Relaxed structures: WMo

Films of WMo with (100) faces were cut to different thicknesses. Each has the bulk's composition, and bare surfaces. The in-plane lattice was held at the bulk's, and all atoms relaxed.

The (100) surface of WMo (Cmmm), 6.3 Å film, relaxed in PBE (VASP):
8
Lattice="4.4918 0 0 0 4.4923 0 0 0 17.7557" pbc="T T F"
Mo 2.246 0 6.66
W 0 2.246 6.675
W 0 0 8.014
Mo 2.246 2.246 8
W 0 2.246 9.742
Mo 2.246 0 9.755
W 0 0 11.081
Mo 2.246 2.246 11.096

The (100) surface of WMo (Cmmm), 7.9 Å film, relaxed in PBE (VASP):
10
Lattice="4.4918 0 0 0 4.4923 0 0 0 19.3409" pbc="T T F"
Mo 2.246 0 6.635
W 0 2.246 6.67
Mo 2.246 2.246 8.049
W 0 0 8.066
Mo 2.246 0 9.67
W 0 2.246 9.67
W 0 0 11.275
Mo 2.246 2.246 11.292
Mo 2.246 0 12.705
W 0 2.246 12.671

The (100) surface of WMo (Cmmm), 9.5 Å film, relaxed in PBE (VASP):
12
Lattice="4.4918 0 0 0 4.4923 0 0 0 20.9262" pbc="T T F"
Mo 2.246 0 6.643
W 0 2.246 6.669
Mo 2.246 2.246 8.041
W 0 0 8.055
Mo 2.246 0 9.701
W 0 2.246 9.69
W 0 0 11.236
Mo 2.246 2.246 11.225
Mo 2.246 0 12.885
W 0 2.246 12.871
W 0 0 14.257
Mo 2.246 2.246 14.283

The (100) surface of WMo (Cmmm), 11.1 Å film, relaxed in PBE (VASP):
14
Lattice="4.4918 0 0 0 4.4923 0 0 0 22.5114" pbc="T T F"
Mo 2.246 0 6.644
W 0 2.246 6.668
W 0 0 8.062
Mo 2.246 2.246 8.053
Mo 2.246 0 9.677
W 0 2.246 9.679
W 0 0 11.256
Mo 2.246 2.246 11.256
Mo 2.246 0 12.834
W 0 2.246 12.832
W 0 0 14.449
Mo 2.246 2.246 14.459
W 0 2.246 15.843
Mo 2.246 0 15.868
